Relaxed structures: K2SbNbO6

Hydrostatic pressure was applied to K2SbNbO6. The atoms and the lattice relaxed at each pressure.

K2SbNbO6 (P4/mmm), at 5 GPa, relaxed in PBEsol (VASP):
{"group": "P4/mmm", "cell": {"a": 3.951, "c": 7.868}, "sites": [["K", "2g", 0, 0, 0.2494], ["Nb", "1c", 0.5, 0.5, 0], ["O", "2e", 0, 0.5, 0.5], ["O", "2f", 0, 0.5, 0], ["O", "2h", 0.5, 0.5, 0.2496], ["Sb", "1d", 0.5, 0.5, 0.5]]}

K2SbNbO6 (P4/mmm), at 10 GPa, relaxed in PBEsol (VASP):
{"group": "P4/mmm", "cell": {"a": 3.92, "c": 7.807}, "sites": [["K", "2g", 0, 0, 0.2494], ["Nb", "1c", 0.5, 0.5, 0], ["O", "2e", 0, 0.5, 0.5], ["O", "2f", 0, 0.5, 0], ["O", "2h", 0.5, 0.5, 0.2497], ["Sb", "1d", 0.5, 0.5, 0.5]]}

K2SbNbO6 (P4/mmm), at 15 GPa, relaxed in PBEsol (VASP):
{"group": "P4/mmm", "cell": {"a": 3.892, "c": 7.752}, "sites": [["K", "2g", 0, 0, 0.2494], ["Nb", "1c", 0.5, 0.5, 0], ["O", "2e", 0, 0.5, 0.5], ["O", "2f", 0, 0.5, 0], ["O", "2h", 0.5, 0.5, 0.2498], ["Sb", "1d", 0.5, 0.5, 0.5]]}

K2SbNbO6 (P4/mmm), at 20 GPa, relaxed in PBEsol (VASP):
{"group": "P4/mmm", "cell": {"a": 3.867, "c": 7.703}, "sites": [["K", "2g", 0, 0, 0.2493], ["Nb", "1c", 0.5, 0.5, 0], ["O", "2e", 0, 0.5, 0.5], ["O", "2f", 0, 0.5, 0], ["O", "2h", 0.5, 0.5, 0.2499], ["Sb", "1d", 0.5, 0.5, 0.5]]}
